Relaxed structures: In2MnSnTe4

Biaxial strain was applied to In2MnSnTe4 in the (001) plane. Positive strain is tensile. The atoms and the rest of the lattice relaxed, so that the only stress is the imposed one.

In2MnSnTe4 (I-42m), -1.6% biaxial strain in the (001) plane, spin-polarized, relaxed in PBEsol (VASP):
{"group": "I-42m", "cell": {"a": 8.142, "c": 6.894}, "sites": [["In", "4c", 0, 0.5, 0], ["Mn", "2b", 0, 0, 0.5], ["Sn", "2a", 0, 0, 0], ["Te", "8i", 0.1875, 0.1875, 0.2621]]}

In2MnSnTe4 (I-42m), -0.8% biaxial strain in the (001) plane, spin-polarized, relaxed in PBEsol (VASP):
{"group": "I-42m", "cell": {"a": 8.208, "c": 6.853}, "sites": [["In", "4c", 0, 0.5, 0], ["Mn", "2b", 0, 0, 0.5], ["Sn", "2a", 0, 0, 0], ["Te", "8i", 0.1866, 0.1866, 0.2624]]}

In2MnSnTe4 (I-42m), +0.8% biaxial strain in the (001) plane, spin-polarized, relaxed in PBEsol (VASP):
{"group": "I-42m", "cell": {"a": 8.34, "c": 6.763}, "sites": [["In", "4c", 0, 0.5, 0], ["Mn", "2b", 0, 0, 0.5], ["Sn", "2a", 0, 0, 0], ["Te", "8i", 0.1848, 0.1848, 0.2626]]}

In2MnSnTe4 (I-42m), +1.6% biaxial strain in the (001) plane, spin-polarized, relaxed in PBEsol (VASP):
{"group": "I-42m", "cell": {"a": 8.407, "c": 6.727}, "sites": [["In", "4c", 0, 0.5, 0], ["Mn", "2b", 0, 0, 0.5], ["Sn", "2a", 0, 0, 0], ["Te", "8i", 0.1839, 0.1839, 0.2628]]}

In2MnSnTe4 (I-42m), +1.6% biaxial strain in the (001) plane, other dimensions held, spin-polarized, relaxed in PBEsol (VASP):
{"group": "I-42m", "cell": {"a": 8.407, "c": 6.803}, "sites": [["In", "4c", 0, 0.5, 0], ["Mn", "2b", 0, 0, 0.5], ["Sn", "2a", 0, 0, 0], ["Te", "8i", 0.1831, 0.1831, 0.2616]]}
